Relaxed structures: Ag3AuO6

In Ag3AuO6, every O atom was replaced by S or Se. Each began in the structure of Ag3AuO6, and the atoms and the lattice relaxed within its symmetry.

Ag3AuO6 (P1), relaxed in r2SCAN (VASP):
10
Lattice="-0.044 0.0116 3.7401 -5.2428 0.0281 -1.8095 0.0635 -6.4662 -1.8896" pbc="T T T"
Ag -3.787 -5.841 -2.804
O -5.022 -4.289 -2.316
Ag -4 -2.599 -1.821
O -2.374 -5.368 -1.37
O -2.648 -3.191 0.669
Ag -1.398 -0.588 0.97
O -0.183 -2.177 1.425
Au -1.246 -3.799 1.89
O -2.82 -1.012 2.39
O -0.053 -0.048 3.427
